Hexagonal ScTi6Nb from first principles

The starting structure is that of ZrNi3 (P6_3/mmc), with Ni replaced by Ti and Zr replaced by equal parts of Sc and Nb in one ordered arrangement.

Method
Quantum ESPRESSO relaxed the cell in PBEsol, with GBRV 1.5 ultrasoft PBEsol pseudopotentials, cutoffs of 40 Ry for the orbitals and 320 Ry for the density, and Gaussian smearing of 0.1 eV. A copy was also relaxed with the machine-learned potential MACE-MPA-0.

Computing times, on virtual CPUs of a shared server
Method | k-points | One run
PBEsol (Quantum ESPRESSO) | 7×7×8 | 2.7 min on 8 CPUs
MACE-MPA-0 | n/a | under 1 s on 1 CPU
One run is the wall time to compute the 8-atom cell from scratch, at fixed geometry with those k-points, plus any analysis of its bands, orbitals and charges, which differs between methods.

The density of states is a broadened average over interpolated bands, and can be 20% or more from the value at the Fermi level itself. The k-mesh alone can make changes of about 3% in the density of states, so its trend here is hardly resolved.

Structure
Hexagonal, P-6m2 (No. 187), with a = 5.883 Å, c = 4.670 Å
Sc 1f (2/3, 1/3, 1/2)
Ti 3k (0.1664, 0.3327, 1/2), 3j (0.3220, 0.1610, 0)
Nb 1c (1/3, 2/3, 0)

Properties
Property | Method and value
Formation energy (eV/atom) | PBEsol gives 0.063, MACE-MPA-0 gives 0.054
Volume per atom (Å³) | PBEsol gives 17.50, MACE-MPA-0 gives 17.86
Bulk modulus (GPa) | MACE-MPA-0 gives 128
Density of states at E_F (states/eV per atom) | PBEsol gives 1.12

It has no band gap in PBEsol, and the states at the Fermi level are mainly Ti d.

Stability
At 0 K, MACE-MPA-0 finds no imaginary vibration in a supercell of 64 atoms. In PBEsol it is unstable against its elements.